Relaxed structures: Cs4Au6S5

One point defect at a time was put into Cs4Au6S5: S vacancy (3-fold site); Au-on-S antisite (3-fold site); Cs interstitial. The perfect cell has 30 atoms. Its lattice was held, and the atoms relaxed.

A neutral Au-on-S antisite (3-fold site) in Cs4Au6S5 (P31m), 30-atom cell, relaxed in PBEsol (VASP):
{"group": "P3", "cell": {"a": 10.236, "c": 10.653}, "sites": [["Au", "1b", "1/3", "2/3", 0.2072], ["Au", "3d", 0.172, 0.4667, 0.4242], ["Au", "3d", 0.2091, 0.4972, 0.9862], ["Au", "3d", 0.4402, 0.1425, 0.9498], ["Au", "3d", 0.4597, 0.1722, 0.4629], ["Cs", "1a", 0, 0, 0.1007], ["Cs", "1a", 0, 0, 0.5527], ["Cs", "3d", 0.0153, 0.5936, 0.7231], ["Cs", "3d", 0.4152, 0.3811, 0.2071], ["S", "1b", "1/3", "2/3", 0.5531], ["S", "1c", "2/3", "1/3", 0.0243], ["S", "1c", "2/3", "1/3", 0.5832], ["S", "3d", 0.055, 0.2723, 0.8839], ["S", "3d", 0.2647, 0.0146, 0.333]]}

A neutral Cs interstitial in Cs4Au6S5 (P31m), 30-atom cell, relaxed in PBEsol (VASP):
31
Lattice="10.2363 0 0 -5.1181 8.8649 0 0 0 10.6535" pbc="T T T"
S 4.982 3.277 0.731
S 0.344 5.954 0.731
Cs 0.017 0.033 1.003
Cs 1.843 3.195 2.189
Cs 5.904 0.236 2.364
Cs -2.751 5.233 2.364
S 3.521 6.103 2.826
S 2.265 0.131 3.993
S -1.022 2.029 3.993
Au 4.429 4.595 4.331
Au 1.761 6.135 4.331
Au 3.704 1.658 4.96
Au 7.209 2.502 4.977
Au -0.419 4.039 4.96
Au -1.441 7.496 4.977
Cs 4.5 7.798 5.457
S 5.217 3.116 5.927
S 0.087 6.078 5.927
Cs 0.885 1.536 7.092
Cs 2.609 4.522 7.585
Cs 6.03 0.197 7.741
Cs -2.847 5.322 7.741
S 4.126 7.149 9.022
S 8.885 2.245 9.269
S -2.502 8.819 9.269
Au 3.751 1.693 10.229
Au -0.412 4.097 10.229
Au 4.7 5.239 10.22
Au 2.184 6.692 10.22
Au 6.942 2.698 10.353
Au -1.137 7.362 10.353
